Relaxed structures: U2Ni3Al

A uniaxial stress strained U2Ni3Al along [11-20]. Positive strain is tensile. Indices refer to the conventional cell of the ordered crystal (P63/mmc). The atoms and the rest of the lattice relaxed, so that the only stress is the imposed one.

U2Ni3Al (P63/mmc), +0.8% uniaxial strain along [11-20], spin-polarized, relaxed in PBEsol:
{"group": "Cmcm", "cell": {"a": 5.184, "b": 8.885, "c": 7.61}, "sites": [["Al", "4a", 0, 0, 0], ["Ni", "4c", 0, 0.1717, 0.25], ["Ni", "8g", 0.2417, 0.4131, 0.25], ["U", "8f", 0, 0.3345, 0.5774]]}

U2Ni3Al (P63/mmc), +0.8% uniaxial strain along [11-20], spin-polarized, relaxed in r2SCAN (doubtful):
{"group": "Cmcm", "cell": {"a": 5.281, "b": 9.058, "c": 7.618}, "sites": [["Al", "4a", 0, 0, 0], ["Ni", "4c", 0, 0.172, 0.25], ["Ni", "8g", 0.2412, 0.413, 0.25], ["U", "8f", 0, 0.3341, 0.5765]]}

U2Ni3Al (P63/mmc), +1.6% uniaxial strain along [11-20], spin-polarized, relaxed in PBEsol:
{"group": "Cmcm", "cell": {"a": 5.225, "b": 8.863, "c": 7.592}, "sites": [["Al", "4a", 0, 0, 0], ["Ni", "4c", 0, 0.1713, 0.25], ["Ni", "8g", 0.2415, 0.4121, 0.25], ["U", "8f", 0, 0.3357, 0.577]]}

U2Ni3Al (P63/mmc), +1.6% uniaxial strain along [11-20], spin-polarized, relaxed in r2SCAN (doubtful):
{"group": "Cmcm", "cell": {"a": 5.323, "b": 9.04, "c": 7.599}, "sites": [["Al", "4a", 0, 0, 0], ["Ni", "4c", 0, 0.1716, 0.25], ["Ni", "8g", 0.2409, 0.4122, 0.25], ["U", "8f", 0, 0.3349, 0.5762]]}

U2Ni3Al (P63/mmc), +2.4% uniaxial strain along [11-20], spin-polarized, relaxed in PBEsol:
{"group": "Cmcm", "cell": {"a": 5.267, "b": 8.841, "c": 7.573}, "sites": [["Al", "4a", 0, 0, 0], ["Ni", "4c", 0, 0.1709, 0.25], ["Ni", "8g", 0.2413, 0.4112, 0.25], ["U", "8f", 0, 0.3369, 0.5766]]}

U2Ni3Al (P63/mmc), +2.4% uniaxial strain along [11-20], spin-polarized, relaxed in r2SCAN (doubtful):
{"group": "Cmcm", "cell": {"a": 5.365, "b": 9.02, "c": 7.582}, "sites": [["Al", "4a", 0, 0, 0], ["Ni", "4c", 0, 0.1713, 0.25], ["Ni", "8g", 0.2408, 0.4115, 0.25], ["U", "8f", 0, 0.3357, 0.5758]]}

U2Ni3Al (P63/mmc), +2.4% uniaxial strain along [11-20], other dimensions held, spin-polarized, relaxed in PBEsol:
{"group": "Cmcm", "cell": {"a": 5.267, "b": 8.908, "c": 7.627}, "sites": [["Al", "4a", 0, 0, 0], ["Ni", "4c", 0, 0.1714, 0.25], ["Ni", "8g", 0.2411, 0.4117, 0.25], ["U", "8f", 0, 0.336, 0.5777]]}

U2Ni3Al (P63/mmc), +2.4% uniaxial strain along [11-20], other dimensions held, spin-polarized, relaxed in r2SCAN (doubtful):
{"group": "Cmcm", "cell": {"a": 5.365, "b": 9.074, "c": 7.636}, "sites": [["Al", "4a", 0, 0, 0], ["Ni", "4c", 0, 0.1716, 0.25], ["Ni", "8g", 0.2405, 0.4119, 0.25], ["U", "8f", 0, 0.3351, 0.5765]]}
